Relaxed structures: SnMoS3Se

Sheets with different numbers of (100) layers were taken from layered SnMoS3Se, stacked as in the bulk. Indices refer to the conventional cell of the ordered crystal (C2/m). Each sheet stands free in vacuum, and its atoms and in-plane lattice relaxed.

SnMoS3Se (C2/m), relaxed in r2SCAN+rVV10:
{"group": "C2/m", "cell": {"a": 24.816, "b": 3.404, "c": 6.257, "beta": 103.72}, "sites": [["Mo", "4i", 0.1253, 0, 0.786], ["S", "4i", 0.0652, 0, 0.4268], ["S", "4i", 0.1875, 0.5, 0.989], ["S", "4i", 0.194, 0, 0.563], ["Se", "4i", 0.0571, 0.5, 0.869], ["Sn", "4i", 0.1322, 0.5, 0.3032]]}

SnMoS3Se (C2/m), relaxed in rVV10:
{"group": "C2/m", "cell": {"a": 24.348, "b": 3.481, "c": 6.508, "beta": 104.49}, "sites": [["Mo", "4i", 0.1234, 0, 0.7779], ["S", "4i", 0.0631, 0, 0.4318], ["S", "4i", 0.1875, 0.5, 0.9785], ["S", "4i", 0.1972, 0, 0.5785], ["Se", "4i", 0.0538, 0.5, 0.8635], ["Sn", "4i", 0.1351, 0.5, 0.3076]]}

A sheet of SnMoS3Se (C2/m), 1 layer, relaxed in r2SCAN+rVV10:
6
Lattice="6.4608 0 0 0 3.3862 0 0 0 16.3707" pbc="T T F"
S 2.687 0 6.521
Se 5.431 1.693 6.846
Sn 1.389 1.693 7.894
Mo 4.285 0 8.441
S 2.08 0 9.633
S 4.921 1.693 9.943

A sheet of SnMoS3Se (C2/m), 1 layer, relaxed in rVV10:
6
Lattice="6.623 0 0 0 3.4659 0 0 0 16.3707" pbc="T T F"
S 2.756 0 6.558
Se 5.455 1.733 6.751
Sn 1.335 1.733 7.946
Mo 4.37 0 8.43
S 2.273 0 9.706
S 5.126 1.733 9.887

A sheet of SnMoS3Se (C2/m), 2 layers, relaxed in r2SCAN+rVV10:
12
Lattice="6.241 0 0 0 3.4 0 0 0 22.2365" pbc="T T F"
Se 5.108 1.7 6.494
S 2.337 0 6.622
Mo 4.187 0 8.169
Sn 1.123 1.7 8.177
S 5.091 1.7 9.64
S 2.341 0 9.733
S 0.957 1.7 12.503
S 4.449 0 12.597
Sn 2.175 0 14.06
Mo 5.352 1.7 14.067
S 0.961 1.7 15.614
Se 4.431 0 15.743

A sheet of SnMoS3Se (C2/m), 2 layers, relaxed in rVV10:
12
Lattice="6.4715 0 0 0 3.4605 0 0 0 22.2365" pbc="T T F"
Se 5.192 1.73 6.517
S 2.463 0 6.588
Sn 1.105 1.73 8.101
Mo 4.247 0 8.249
S 5.176 1.73 9.692
S 2.383 0 9.76
S 4.716 0 12.545
S 1.037 1.73 12.477
Mo 5.644 1.73 13.988
Sn 2.315 0 14.135
S 0.957 1.73 15.648
Se 4.7 0 15.719
